Relaxed structures: HfSnS3Te

One point defect at a time was put into HfSnS3Te: S vacancy (site 6 of 6); S-on-Te antisite (next to 3 Hf). The perfect cell has 24 atoms. Its lattice was held, and the atoms relaxed.

HfSnS3Te (Cm), relaxed in r2SCAN+D3(BJ)-ATM:
{"group": "Cm", "cell": {"a": 25.607, "b": 3.757, "c": 6.463, "beta": 101.53}, "sites": [["Hf", "2a", 0.1957, 0, 0.8792], ["Hf", "2a", 0.1962, 0.5, 0.3917], ["S", "2a", 0.1405, 0, 0.506], ["S", "2a", 0.249, 0, 0.2573], ["S", "2a", 0.2501, 0.5, 0.7668], ["S", "2a", 0.3724, 0, 0.0267], ["S", "2a", 0.3733, 0.5, 0.5285], ["S", "2a", 0.487, 0.5, 0.9552], ["Sn", "2a", 0.4298, 0.5, 0.2366], ["Sn", "2a", 0.431, 0, 0.744], ["Te", "2a", 0.0048, 0.5, 0.4636], ["Te", "2a", 0.1202, 0.5, 0.9944]]}

A neutral S vacancy (site 6 of 6) in HfSnS3Te (Cm), 24-atom cell, relaxed in r2SCAN+D3(BJ):
23
Lattice="0 -7.5059 0 -1.7781 3.753 6.2068 -11.2619 1.8765 -5.9036" pbc="T T T"
S -8.407 -3.752 -4.19
S -8.413 -0.001 -4.22
Sn -10.089 -1.875 -3.589
Sn -10.092 1.875 -3.588
S -6.121 0 -1.358
S -9.315 -1.888 -1.111
S -9.31 1.89 -1.109
Sn -11.018 3.751 -0.454
Sn -11 0.003 -0.449
Hf -5.095 -1.8 0.134
Hf -5.094 1.799 0.135
S -12.66 -1.873 0.187
S -12.662 1.875 0.193
S -4.142 -3.753 1.386
S -4.038 -0.001 1.481
S -7.026 -1.842 1.784
S -7.026 1.842 1.785
Te -0.932 -5.623 2.839
Te -0.931 -1.886 2.841
Hf -6.031 3.753 3.119
Hf -5.949 0 3.15
Te -4.485 -1.884 4.729
Te -4.484 1.883 4.729

A neutral S vacancy (site 6 of 6) in HfSnS3Te (Cm), 24-atom cell, relaxed in rVV10:
23
Lattice="0 -7.5243 0 -1.798 3.7621 6.3424 -11.2495 1.8811 -5.9928" pbc="T T T"
S -8.325 0.006 -4.275
S -8.318 -3.767 -4.246
Sn -10.01 -1.881 -3.613
Sn -10.031 1.882 -3.61
S -6.123 0 -1.393
S -9.28 -1.903 -1.043
S -9.28 1.904 -1.043
Sn -11.026 0.001 -0.412
Sn -11.048 3.762 -0.417
Hf -5.102 -1.79 0.147
Hf -5.101 1.789 0.147
S -12.727 -1.879 0.269
S -12.727 1.88 0.269
S -4.134 -3.762 1.397
S -4.013 -0.001 1.505
S -7.057 -1.85 1.809
S -7.056 1.849 1.808
Te -1.057 -5.632 2.92
Te -1.041 -1.893 2.917
Hf -5.935 0 3.163
Hf -6.065 3.762 3.172
Te -4.487 -1.88 4.818
Te -4.488 1.879 4.819

A neutral S vacancy (site 6 of 6) in HfSnS3Te (Cm), 24-atom cell, relaxed in r2SCAN+D3(BJ)-ATM:
23
Lattice="0 -7.5148 0 -1.7841 3.7574 6.2122 -11.3508 1.8787 -5.9233" pbc="T T T"
S -8.48 -3.757 -4.219
S -8.486 0 -4.238
Sn -10.166 -1.879 -3.612
Sn -10.17 1.88 -3.611
S -6.152 0 -1.357
S -9.392 -1.891 -1.123
S -9.394 1.891 -1.122
Sn -11.083 0 -0.467
Sn -11.098 3.757 -0.472
Hf -5.129 -1.798 0.139
Hf -5.128 1.798 0.139
S -12.744 -1.876 0.169
S -12.743 1.876 0.169
S -4.184 -3.757 1.391
S -4.077 0 1.483
S -7.066 -1.846 1.788
S -7.065 1.846 1.788
Te -0.928 -5.635 2.839
Te -0.918 -1.88 2.839
Hf -5.986 0 3.149
Hf -6.076 3.757 3.122
Te -4.524 -1.885 4.728
Te -4.524 1.884 4.729

A neutral S-on-Te antisite (next to 3 Hf) in HfSnS3Te (Cm), 24-atom cell, relaxed in r2SCAN+D3(BJ):
24
Lattice="0 -7.5059 0 -1.7781 3.753 6.2068 -11.2619 1.8765 -5.9036" pbc="T T T"
S -8.437 -3.754 -4.179
S -8.447 0.001 -4.189
Sn -10.118 -1.877 -3.556
Sn -10.119 1.876 -3.556
S -6.041 -3.736 -1.377
S -6.042 -0.017 -1.377
S -9.357 -1.882 -1.077
S -9.355 1.882 -1.078
Sn -11.042 0 -0.417
Sn -11.064 3.753 -0.424
Hf -5.024 1.877 0.043
Hf -5.061 -1.876 0.071
S -12.706 -1.864 0.229
S -12.705 1.864 0.23
S -3.991 -3.757 1.449
S -3.991 0.004 1.449
S -6.962 -1.876 1.739
S -6.93 1.877 1.771
Te -0.961 -5.629 2.865
Te -0.965 -1.877 2.88
Hf -5.911 -0.032 3.132
Hf -5.912 3.785 3.131
S -4.866 -1.877 4.578
Te -4.402 1.877 4.709

A neutral S-on-Te antisite (next to 3 Hf) in HfSnS3Te (Cm), 24-atom cell, relaxed in rVV10:
24
Lattice="0 -7.5243 0 -1.798 3.7621 6.3424 -11.2495 1.8811 -5.9928" pbc="T T T"
S -8.358 0.001 -4.256
S -8.343 -3.763 -4.245
Sn -10.044 -1.883 -3.587
Sn -10.045 1.882 -3.586
S -6.058 -3.744 -1.41
S -6.059 -0.018 -1.411
S -9.327 -1.888 -1.026
S -9.324 1.887 -1.026
Sn -11.063 0 -0.385
Sn -11.091 3.762 -0.394
Hf -5.027 1.881 0.036
Hf -5.081 -1.881 0.078
S -12.765 -1.865 0.305
S -12.763 1.865 0.305
S -3.987 -3.765 1.475
S -3.987 0.003 1.475
S -6.991 -1.881 1.777
S -6.955 1.881 1.807
Te -1.059 -5.644 2.936
Te -1.07 -1.881 2.963
Hf -5.93 -0.028 3.199
Hf -5.931 3.79 3.199
S -4.87 -1.881 4.676
Te -4.389 1.881 4.811

A neutral S-on-Te antisite (next to 3 Hf) in HfSnS3Te (Cm), 24-atom cell, relaxed in r2SCAN+D3(BJ)-ATM:
24
Lattice="0 -7.5148 0 -1.7841 3.7574 6.2122 -11.3508 1.8787 -5.9233" pbc="T T T"
S -8.514 -3.758 -4.2
S -8.523 0.001 -4.209
Sn -10.196 -1.879 -3.579
Sn -10.197 1.879 -3.579
S -3.128 -5.636 -1.63
S -6.077 -3.74 -1.377
S -6.078 -0.018 -1.378
S -9.435 -1.883 -1.098
S -9.434 1.883 -1.099
Sn -11.121 0 -0.437
Sn -11.141 3.758 -0.442
Hf -5.063 1.879 0.044
Hf -5.098 -1.879 0.072
S -12.784 -1.867 0.21
S -12.783 1.867 0.21
S -4.032 -3.762 1.452
S -4.032 0.005 1.452
S -7.001 -1.879 1.74
S -6.97 1.879 1.773
Te -0.951 -5.636 2.865
Te -0.953 -1.879 2.877
Hf -5.954 -0.033 3.135
Hf -5.954 3.79 3.135
Te -4.444 1.879 4.714
